Crystal record: Cd3Ge3S2Se2Te2 (Cm)

Cd3Ge3S2Se2Te2 was derived from Ge3SSeTe (Cm; itself made from GeTe by substitution) by replacing 50% of the Ge by Sn in an ordered pattern, then replacing Sn by Cd.

How was it computed?
Our DFT code relaxed the cell in PBEsol, with our DFT code's soft PAW datasets, plane waves to 420 eV, Gaussian smearing of 0.02 eV. A copy was also relaxed with r2SCAN (GPAW).

Computing times, on virtual CPUs of a shared AMD EPYC server
Method | k-points | One run
PBEsol (our DFT code) | 6×4×6 | 1.9 min on 1 CPU
r2SCAN (GPAW) | 6×4×6 | not given
One run is the wall time to compute the 12-atom cell from scratch, at fixed geometry with those k-points, plus any analysis of its bands, orbitals and charges, which differs between methods.

Spin-orbit coupling is left out of the properties listed below, though the crystal holds Te. The formation energy's elemental references include the S8 molecule.

Where are the atoms?
The crystal is monoclinic (Cm). Its primitive cell in fractional coordinates:
a, b, c = 4.002, 6.946, 10.584 Å; α, β, γ = 109.47°, 100.9°, 90°
S 0.4179 0.7142 0.8357
S 0.9071 0.2192 0.8142
Cd 0.9838 0.9842 0.9677
Cd 0.6747 0.0006 0.3494
Cd 0.8363 0.5045 0.6726
Ge 0.4882 0.4772 0.9764
Ge 0.1684 0.4972 0.3368
Ge 0.3346 0.0072 0.6693
Se 0.2585 0.2354 0.517
Se 0.7498 0.7335 0.4996
Te 0.0779 0.7151 0.1558
Te 0.5818 0.2228 0.1635

What does the calculation predict?
Band gap (eV): PBEsol gives 0.00, r2SCAN gives 0.22
Formation energy (eV/atom): PBEsol gives −0.298, r2SCAN gives −0.336
Volume per atom (Å³): PBEsol gives 22.65, r2SCAN gives 23.95
Highest TO phonon at Γ (cm⁻¹): PBEsol gives 228

It has no band gap in PBEsol. r2SCAN in our DFT code has no result, as it relaxes the parent to another structure. The hybrid HISS in our DFT code has no result, as it relaxes the parent to another structure.

What is known of its stability?
At 0 K, PBEsol finds it unstable, with imaginary vibration at the zone centre (down to 48i cm⁻¹).